Relaxed structures: Ga3NPSb

Shear strain was applied to Ga3NPSb between [0001] and [11-20]. The strain is the decrease of the right angle between them, in hundredths of a radian. Indices refer to the conventional cell of the ordered crystal (P3m1). Only the atoms relaxed in the strained cells.

Ga3NPSb (P3m1), relaxed in r2SCAN+D3(BJ):
{"group": "P3m1", "cell": {"a": 3.764, "c": 9.522}, "sites": [["Ga", "1a", 0, 0, 0.6365], ["Ga", "1b", "1/3", "2/3", 0.9678], ["Ga", "1c", "2/3", "1/3", 0.3845], ["N", "1a", 0, 0, 0.4323], ["P", "1b", "1/3", "2/3", 0.7261], ["Sb", "1c", "2/3", "1/3", 0.1027]]}

Ga3NPSb (P3m1), +0.75% shear strain between [0001] and [11-20], relaxed in r2SCAN:
6
Lattice="0.007 1.8927 -3.2782 0.007 1.8927 3.2782 9.5546 0.0365 0" pbc="T T T"
N 4.142 1.918 -1.093
Ga 6.091 1.917 -1.093
P 6.951 3.809 0
Ga 9.263 3.816 0
Sb 0.982 1.886 1.093
Ga 3.679 1.913 1.093

Ga3NPSb (P3m1), +0.75% shear strain between [0001] and [11-20], relaxed in PBEsol:
6
Lattice="0.007 1.8736 -3.2452 0.007 1.8736 3.2452 9.6399 0.0362 0" pbc="T T T"
N 4.175 1.899 -1.082
Ga 6.125 1.897 -1.082
P 7.006 3.77 0
Ga 9.313 3.778 0
Sb 1.018 1.865 1.082
Ga 3.75 1.897 1.082

Ga3NPSb (P3m1), +0.75% shear strain between [0001] and [11-20], relaxed in HSE06:
6
Lattice="0.007 1.8948 -3.2819 0.007 1.8948 3.2819 9.5423 0.0366 0" pbc="T T T"
N 4.134 1.919 -1.094
Ga 6.083 1.919 -1.094
P 6.946 3.813 0
Ga 9.266 3.823 0
Sb 0.98 1.89 1.094
Ga 3.659 1.914 1.094

Ga3NPSb (P3m1), +1.5% shear strain between [0001] and [11-20], relaxed in r2SCAN:
6
Lattice="0.0139 1.8927 -3.2782 0.0139 1.8927 3.2782 9.5546 0.073 0" pbc="T T T"
N 4.149 1.942 -1.092
Ga 6.098 1.942 -1.093
P 6.965 3.833 0
Ga 9.277 3.849 0
Sb 0.989 1.88 1.093
Ga 3.686 1.932 1.092

Ga3NPSb (P3m1), +1.5% shear strain between [0001] and [11-20], relaxed in PBEsol:
6
Lattice="0.0141 1.8736 -3.2452 0.0141 1.8736 3.2452 9.6399 0.0723 0" pbc="T T T"
N 4.182 1.924 -1.081
Ga 6.132 1.921 -1.082
P 7.02 3.792 0
Ga 9.327 3.808 0
Sb 1.025 1.857 1.082
Ga 3.757 1.921 1.081

Ga3NPSb (P3m1), +1.5% shear strain between [0001] and [11-20], relaxed in HSE06:
6
Lattice="0.0139 1.8948 -3.2819 0.0139 1.8948 3.2819 9.5423 0.0731 0" pbc="T T T"
N 4.142 1.943 -1.094
Ga 6.09 1.943 -1.094
P 6.96 3.836 0
Ga 9.28 3.856 0
Sb 0.987 1.885 1.094
Ga 3.666 1.932 1.093

Ga3NPSb (P3m1), +2.25% shear strain between [0001] and [11-20], relaxed in r2SCAN:
6
Lattice="0.0209 1.8927 -3.2782 0.0209 1.8927 3.2782 9.5546 0.1096 0" pbc="T T T"
N 4.156 1.967 -1.092
Ga 6.105 1.966 -1.092
P 6.979 3.856 0.001
Ga 9.29 3.882 -0.001
Sb 0.996 1.875 1.092
Ga 3.693 1.951 1.092

Ga3NPSb (P3m1), +2.25% shear strain between [0001] and [11-20], relaxed in PBEsol:
6
Lattice="0.0211 1.8736 -3.2452 0.0211 1.8736 3.2452 9.6399 0.1085 0" pbc="T T T"
N 4.189 1.95 -1.081
Ga 6.139 1.945 -1.081
P 7.033 3.815 0.001
Ga 9.341 3.837 -0.001
Sb 1.033 1.848 1.08
Ga 3.764 1.946 1.082

Ga3NPSb (P3m1), +2.25% shear strain between [0001] and [11-20], relaxed in r2SCAN+D3(BJ):
6
Lattice="0.0208 1.8821 -3.26 0.0208 1.8821 3.26 9.5218 0.1089 0" pbc="T T T"
N 4.137 1.956 -1.086
Ga 6.081 1.955 -1.086
P 6.956 3.834 0
Ga 9.257 3.86 -0.001
Sb 1 1.863 1.086
Ga 3.682 1.943 1.086

Ga3NPSb (P3m1), +2.25% shear strain between [0001] and [11-20], relaxed in HSE06:
6
Lattice="0.0209 1.8948 -3.2819 0.0209 1.8948 3.2819 9.5423 0.1097 0" pbc="T T T"
N 4.148 1.968 -1.093
Ga 6.097 1.967 -1.094
P 6.974 3.86 0
Ga 9.293 3.889 0
Sb 0.994 1.879 1.094
Ga 3.673 1.951 1.093
